Relaxed structures: InAl4As4Sb

In InAl4As4Sb, a fraction x of the In atoms was replaced by Ga. Every composition used one cell of 20 atoms with 2 of these sites, and the atoms and the lattice relaxed.

InAl4As4Sb (Cm), relaxed in HSE06 (VASP):
{"group": "Cm", "cell": {"a": 7.172, "b": 4.142, "c": 17.113, "beta": 98.03}, "sites": [["Al", "2a", 0.1029, 0.5, 0.8086], ["Al", "2a", 0.1973, 0, 0.5919], ["Al", "2a", 0.3005, 0.5, 0.4013], ["Al", "2a", 0.4995, 0.5, 0.9985], ["As", "2a", 0.0476, 0, 0.1428], ["As", "2a", 0.1512, 0.5, 0.9538], ["As", "2a", 0.3489, 0.5, 0.5468], ["As", "2a", 0.4523, 0, 0.3567], ["In", "2a", 0.4004, 0, 0.2009], ["Sb", "2a", 0.2496, 0, 0.7488]]}

InAl4As4Sb (Cm), relaxed in PBEsol (VASP):
{"group": "Cm", "cell": {"a": 7.17, "b": 4.147, "c": 17.087, "beta": 98.0}, "sites": [["Al", "2a", 0.1028, 0.5, 0.8087], ["Al", "2a", 0.1972, 0, 0.5916], ["Al", "2a", 0.3003, 0.5, 0.4009], ["Al", "2a", 0.4999, 0.5, 0.9986], ["As", "2a", 0.0476, 0, 0.1431], ["As", "2a", 0.1517, 0.5, 0.9542], ["As", "2a", 0.3488, 0.5, 0.5466], ["As", "2a", 0.4522, 0, 0.3567], ["In", "2a", 0.4003, 0, 0.201], ["Sb", "2a", 0.2493, 0, 0.7486]]}

InAl4As4Sb (Cm), relaxed in r2SCAN (VASP):
{"group": "Cm", "cell": {"a": 7.175, "b": 4.148, "c": 17.113, "beta": 98.01}, "sites": [["Al", "2a", 0.0002, 0, 0.0014], ["Al", "2a", 0.1997, 0, 0.5988], ["Al", "2a", 0.3027, 0.5, 0.4083], ["Al", "2a", 0.3971, 0, 0.1912], ["As", "2a", 0.0478, 0.5, 0.6431], ["As", "2a", 0.1511, 0, 0.4534], ["As", "2a", 0.3484, 0, 0.0461], ["As", "2a", 0.4527, 0.5, 0.8573], ["In", "2a", 0.0999, 0.5, 0.7991], ["Sb", "2a", 0.2506, 0.5, 0.2513]]}

InAl4As4Sb (Cm), relaxed in optPBE-vdW (VASP):
{"group": "Cm", "cell": {"a": 7.269, "b": 4.203, "c": 17.334, "beta": 98.0}, "sites": [["Al", "2a", 0.0004, 0, 0.002], ["Al", "2a", 0.1994, 0, 0.5983], ["Al", "2a", 0.3026, 0.5, 0.4077], ["Al", "2a", 0.3973, 0, 0.1918], ["As", "2a", 0.0475, 0.5, 0.6426], ["As", "2a", 0.151, 0, 0.4529], ["As", "2a", 0.3487, 0, 0.0467], ["As", "2a", 0.4528, 0.5, 0.8579], ["In", "2a", 0.0998, 0.5, 0.799], ["Sb", "2a", 0.2505, 0.5, 0.2511]]}

InGaAl8As8Sb2 (Pm), relaxed in PBEsol (VASP):
{"group": "Pm", "cell": {"a": 7.123, "b": 4.116, "c": 16.953, "beta": 98.04}, "sites": [["Al", "1a", 0.0013, 0, 0.9963], ["Al", "1a", 0.1991, 0, 0.604], ["Al", "1a", 0.3961, 0, 0.192], ["Al", "1a", 0.8036, 0, 0.4081], ["Al", "1b", 0.3028, 0.5, 0.4113], ["Al", "1b", 0.4959, 0.5, 0.9992], ["Al", "1b", 0.7033, 0.5, 0.6013], ["Al", "1b", 0.897, 0.5, 0.1877], ["As", "1a", 0.1503, 0, 0.4571], ["As", "1a", 0.3473, 0, 0.0459], ["As", "1a", 0.5485, 0, 0.6437], ["As", "1a", 0.9648, 0, 0.8499], ["As", "1b", 0.0508, 0.5, 0.6523], ["As", "1b", 0.4366, 0.5, 0.8536], ["As", "1b", 0.6534, 0.5, 0.4544], ["As", "1b", 0.8468, 0.5, 0.0407], ["Ga", "1b", 0.1002, 0.5, 0.7996], ["In", "1a", 0.601, 0, 0.7997], ["Sb", "1a", 0.752, 0, 0.2499], ["Sb", "1b", 0.2491, 0.5, 0.2532]]}

InGaAl8As8Sb2 (Pm), relaxed in r2SCAN (VASP):
{"group": "Pm", "cell": {"a": 7.127, "b": 4.116, "c": 16.969, "beta": 98.06}, "sites": [["Al", "1a", 0.0015, 0, 0.9965], ["Al", "1a", 0.1992, 0, 0.6038], ["Al", "1a", 0.3962, 0, 0.1918], ["Al", "1a", 0.8035, 0, 0.4082], ["Al", "1b", 0.3026, 0.5, 0.4111], ["Al", "1b", 0.4961, 0.5, 0.9992], ["Al", "1b", 0.7031, 0.5, 0.6011], ["Al", "1b", 0.8968, 0.5, 0.1879], ["As", "1a", 0.1503, 0, 0.457], ["As", "1a", 0.3475, 0, 0.0459], ["As", "1a", 0.5485, 0, 0.6435], ["As", "1a", 0.9649, 0, 0.8503], ["As", "1b", 0.0507, 0.5, 0.6521], ["As", "1b", 0.4367, 0.5, 0.8539], ["As", "1b", 0.6532, 0.5, 0.4545], ["As", "1b", 0.847, 0.5, 0.0411], ["Ga", "1b", 0.1005, 0.5, 0.7998], ["In", "1a", 0.601, 0, 0.7996], ["Sb", "1a", 0.7516, 0, 0.25], ["Sb", "1b", 0.2491, 0.5, 0.2527]]}

InGaAl8As8Sb2 (Pm), relaxed in optPBE-vdW (VASP):
{"group": "Pm", "cell": {"a": 7.221, "b": 4.172, "c": 17.189, "beta": 98.06}, "sites": [["Al", "1a", 0.0015, 0, 0.9971], ["Al", "1a", 0.199, 0, 0.6032], ["Al", "1a", 0.3964, 0, 0.1924], ["Al", "1a", 0.8034, 0, 0.4077], ["Al", "1b", 0.3026, 0.5, 0.4105], ["Al", "1b", 0.4962, 0.5, 0.9998], ["Al", "1b", 0.7029, 0.5, 0.6006], ["Al", "1b", 0.8971, 0.5, 0.1885], ["As", "1a", 0.1502, 0, 0.4565], ["As", "1a", 0.3477, 0, 0.0465], ["As", "1a", 0.5483, 0, 0.643], ["As", "1a", 0.9647, 0, 0.851], ["As", "1b", 0.0505, 0.5, 0.6514], ["As", "1b", 0.4372, 0.5, 0.8545], ["As", "1b", 0.6532, 0.5, 0.454], ["As", "1b", 0.8471, 0.5, 0.0418], ["Ga", "1b", 0.1004, 0.5, 0.7997], ["In", "1a", 0.6009, 0, 0.7995], ["Sb", "1a", 0.7516, 0, 0.2498], ["Sb", "1b", 0.2491, 0.5, 0.2525]]}

InGaAl8As8Sb2 (Pm), relaxed in LAK (VASP):
{"group": "Pm", "cell": {"a": 7.213, "b": 4.167, "c": 17.182, "beta": 98.05}, "sites": [["Al", "1a", 0.0014, 0, 0.9967], ["Al", "1a", 0.1987, 0, 0.6028], ["Al", "1a", 0.3958, 0, 0.1914], ["Al", "1a", 0.8022, 0, 0.4082], ["Al", "1b", 0.3017, 0.5, 0.4103], ["Al", "1b", 0.4966, 0.5, 0.9996], ["Al", "1b", 0.7022, 0.5, 0.601], ["Al", "1b", 0.8963, 0.5, 0.1883], ["As", "1a", 0.1494, 0, 0.4564], ["As", "1a", 0.3475, 0, 0.046], ["As", "1a", 0.5478, 0, 0.6435], ["As", "1a", 0.9663, 0, 0.851], ["As", "1b", 0.0505, 0.5, 0.6516], ["As", "1b", 0.4393, 0.5, 0.8548], ["As", "1b", 0.6522, 0.5, 0.4546], ["As", "1b", 0.8473, 0.5, 0.0419], ["Ga", "1b", 0.1032, 0.5, 0.8003], ["In", "1a", 0.6024, 0, 0.8001], ["Sb", "1a", 0.7506, 0, 0.2497], ["Sb", "1b", 0.2487, 0.5, 0.2518]]}

GaAl4As4Sb (Cm), relaxed in HSE06 (VASP):
{"group": "Cm", "cell": {"a": 7.069, "b": 4.082, "c": 16.865, "beta": 98.03}, "sites": [["Al", "2a", 0.0017, 0, 0.0051], ["Al", "2a", 0.1038, 0.5, 0.8112], ["Al", "2a", 0.1965, 0, 0.5894], ["Al", "2a", 0.2983, 0.5, 0.3947], ["As", "2a", 0.0506, 0, 0.1524], ["As", "2a", 0.1527, 0.5, 0.9583], ["As", "2a", 0.3474, 0.5, 0.5423], ["As", "2a", 0.4493, 0, 0.3479], ["Ga", "2a", 0.4, 0, 0.2003], ["Sb", "2a", 0.2496, 0, 0.7485]]}

GaAl4As4Sb (Cm), relaxed in PBEsol (VASP):
{"group": "Cm", "cell": {"a": 7.067, "b": 4.088, "c": 16.846, "beta": 97.99}, "sites": [["Al", "2a", 0.0021, 0, 0.0054], ["Al", "2a", 0.1038, 0.5, 0.8114], ["Al", "2a", 0.1964, 0, 0.5892], ["Al", "2a", 0.2982, 0.5, 0.3943], ["As", "2a", 0.0507, 0, 0.1528], ["As", "2a", 0.1532, 0.5, 0.9587], ["As", "2a", 0.3473, 0.5, 0.5421], ["As", "2a", 0.4492, 0, 0.3476], ["Ga", "2a", 0.3998, 0, 0.2003], ["Sb", "2a", 0.2493, 0, 0.7482]]}

GaAl4As4Sb (Cm), relaxed in r2SCAN (VASP):
{"group": "Cm", "cell": {"a": 7.069, "b": 4.087, "c": 16.854, "beta": 98.01}, "sites": [["Al", "2a", 0.002, 0, 0.0054], ["Al", "2a", 0.1036, 0.5, 0.8114], ["Al", "2a", 0.1962, 0, 0.5892], ["Al", "2a", 0.2982, 0.5, 0.3944], ["As", "2a", 0.0511, 0, 0.1525], ["As", "2a", 0.153, 0.5, 0.9586], ["As", "2a", 0.3471, 0.5, 0.542], ["As", "2a", 0.4493, 0, 0.3478], ["Ga", "2a", 0.4004, 0, 0.2003], ["Sb", "2a", 0.2491, 0, 0.7484]]}

GaAl4As4Sb (Cm), relaxed in optPBE-vdW (VASP):
{"group": "Cm", "cell": {"a": 7.166, "b": 4.143, "c": 17.069, "beta": 98.01}, "sites": [["Al", "2a", 0.2016, 0, 0.605], ["Al", "2a", 0.3034, 0.5, 0.4103], ["Al", "2a", 0.3964, 0, 0.1892], ["Al", "2a", 0.4982, 0.5, 0.9953], ["As", "2a", 0.0505, 0.5, 0.6515], ["As", "2a", 0.1525, 0, 0.4574], ["As", "2a", 0.3471, 0, 0.0421], ["As", "2a", 0.4496, 0.5, 0.8482], ["Ga", "2a", 0.1002, 0.5, 0.7996], ["Sb", "2a", 0.2506, 0.5, 0.2513]]}

GaAl4As4Sb (Cm), relaxed in LAK (VASP):
{"group": "Cm", "cell": {"a": 7.156, "b": 4.135, "c": 17.059, "beta": 98.03}, "sites": [["Al", "2a", 0.0017, 0, 0.0046], ["Al", "2a", 0.1034, 0.5, 0.8114], ["Al", "2a", 0.1964, 0, 0.5898], ["Al", "2a", 0.2987, 0.5, 0.3951], ["As", "2a", 0.0506, 0, 0.1514], ["As", "2a", 0.1528, 0.5, 0.9581], ["As", "2a", 0.3473, 0.5, 0.5426], ["As", "2a", 0.4497, 0, 0.3481], ["Ga", "2a", 0.4, 0, 0.1997], ["Sb", "2a", 0.2493, 0, 0.7492]]}
